Relaxed structures: Sc2PdAg

In Sc2PdAg, a fraction x of the Ag atoms was replaced by Li. Every composition used one cell of 12 atoms with 3 of these sites, and the atoms and the lattice relaxed.

Sc2PdAg (Immm), relaxed in r2SCAN:
{"group": "Immm", "cell": {"a": 4.729, "b": 4.734, "c": 6.735}, "sites": [["Ag", "2c", 0, 0, 0.5], ["Pd", "2a", 0, 0, 0], ["Sc", "4j", 0, 0.5, 0.25]]}

Sc2PdAg (Immm), relaxed in PBEsol:
{"group": "Immm", "cell": {"a": 4.686, "b": 4.688, "c": 6.68}, "sites": [["Ag", "2c", 0, 0, 0.5], ["Pd", "2a", 0, 0, 0], ["Sc", "4j", 0, 0.5, 0.25]]}

Sc2PdAg (Immm), relaxed in r2SCAN+D3(BJ)-ATM:
{"group": "Immm", "cell": {"a": 4.711, "b": 4.715, "c": 6.709}, "sites": [["Ag", "2c", 0, 0, 0.5], ["Pd", "2a", 0, 0, 0], ["Sc", "4j", 0, 0.5, 0.25]]}

Sc2PdAg (Immm), relaxed in HSE06:
{"group": "Immm", "cell": {"a": 4.747, "b": 4.759, "c": 6.746}, "sites": [["Ag", "2c", 0, 0, 0.5], ["Pd", "2a", 0, 0, 0], ["Sc", "4j", 0, 0.5, 0.2501]]}

Sc2PdAg (Immm), relaxed in HISS:
{"group": "Immm", "cell": {"a": 4.758, "b": 4.767, "c": 6.729}, "sites": [["Ag", "2c", 0, 0, 0.5], ["Pd", "2a", 0, 0, 0], ["Sc", "4j", 0, 0.5, 0.2501]]}

Sc6Pd3LiAg2 (Immm), relaxed in PBEsol:
{"group": "Immm", "cell": {"a": 4.661, "b": 6.684, "c": 14.037}, "sites": [["Ag", "4j", 0, 0.5, 0.3291], ["Li", "2d", 0, 0.5, 0], ["Pd", "2a", 0, 0, 0], ["Pd", "4i", 0, 0, 0.3393], ["Sc", "4h", 0, 0.2516, 0.5], ["Sc", "8l", 0, 0.2494, 0.1657]]}

Sc6Pd3LiAg2 (Immm), relaxed in r2SCAN+D3(BJ)-ATM:
{"group": "Immm", "cell": {"a": 4.681, "b": 6.717, "c": 14.109}, "sites": [["Ag", "4j", 0, 0.5, 0.3284], ["Li", "2d", 0, 0.5, 0], ["Pd", "2a", 0, 0, 0], ["Pd", "4i", 0, 0, 0.3391], ["Sc", "4h", 0, 0.2513, 0.5], ["Sc", "8l", 0, 0.2496, 0.1655]]}

Sc6Pd3LiAg2 (Immm), relaxed in HSE06:
{"group": "Immm", "cell": {"a": 4.707, "b": 6.768, "c": 14.207}, "sites": [["Ag", "4j", 0, 0.5, 0.3274], ["Li", "2d", 0, 0.5, 0], ["Pd", "2a", 0, 0, 0], ["Pd", "4i", 0, 0, 0.3377], ["Sc", "4h", 0, 0.2503, 0.5], ["Sc", "8l", 0, 0.2499, 0.1651]]}

Sc6Pd3LiAg2 (Immm), relaxed in HISS:
{"group": "Immm", "cell": {"a": 4.711, "b": 6.759, "c": 14.239}, "sites": [["Ag", "4j", 0, 0.5, 0.327], ["Li", "2d", 0, 0.5, 0], ["Pd", "2a", 0, 0, 0], ["Pd", "4i", 0, 0, 0.3364], ["Sc", "4h", 0, 0.2504, 0.5], ["Sc", "8l", 0, 0.2499, 0.165]]}

Sc6Pd3Li2Ag (Immm), relaxed in PBEsol:
{"group": "Immm", "cell": {"a": 4.648, "b": 6.641, "c": 14.05}, "sites": [["Ag", "2b", 0, 0.5, 0.5], ["Li", "4j", 0, 0.5, 0.1665], ["Pd", "2c", 0, 0, 0.5], ["Pd", "4i", 0, 0, 0.1735], ["Sc", "4g", 0, 0.2507, 0], ["Sc", "8l", 0, 0.2506, 0.3343]]}

Sc6Pd3Li2Ag (Immm), relaxed in r2SCAN+D3(BJ)-ATM:
{"group": "Immm", "cell": {"a": 4.67, "b": 6.683, "c": 14.1}, "sites": [["Ag", "2b", 0, 0.5, 0.5], ["Li", "4j", 0, 0.5, 0.166], ["Pd", "2c", 0, 0, 0.5], ["Pd", "4i", 0, 0, 0.1723], ["Sc", "4g", 0, 0.2514, 0], ["Sc", "8l", 0, 0.2499, 0.334]]}

Sc2PdLi (Immm), relaxed in r2SCAN:
{"group": "Immm", "cell": {"a": 4.705, "b": 4.708, "c": 6.647}, "sites": [["Li", "2c", 0, 0, 0.5], ["Pd", "2a", 0, 0, 0], ["Sc", "4j", 0, 0.5, 0.2501]]}

Sc2PdLi (Immm), relaxed in PBEsol:
{"group": "Immm", "cell": {"a": 4.658, "b": 4.659, "c": 6.583}, "sites": [["Li", "2c", 0, 0, 0.5], ["Pd", "2a", 0, 0, 0], ["Sc", "4j", 0, 0.5, 0.2501]]}

Sc2PdLi (Immm), relaxed in r2SCAN+D3(BJ)-ATM:
{"group": "Immm", "cell": {"a": 4.682, "b": 4.685, "c": 6.614}, "sites": [["Li", "2c", 0, 0, 0.5], ["Pd", "2a", 0, 0, 0], ["Sc", "4j", 0, 0.5, 0.2501]]}

Sc2PdLi (Immm), relaxed in HSE06:
{"group": "Immm", "cell": {"a": 4.706, "b": 4.711, "c": 6.651}, "sites": [["Li", "2c", 0, 0, 0.5], ["Pd", "2a", 0, 0, 0], ["Sc", "4j", 0, 0.5, 0.2501]]}

Sc2PdLi (Immm), relaxed in HISS:
{"group": "Immm", "cell": {"a": 4.71, "b": 4.712, "c": 6.674}, "sites": [["Li", "2c", 0, 0, 0.5], ["Pd", "2a", 0, 0, 0], ["Sc", "4j", 0, 0.5, 0.25]]}
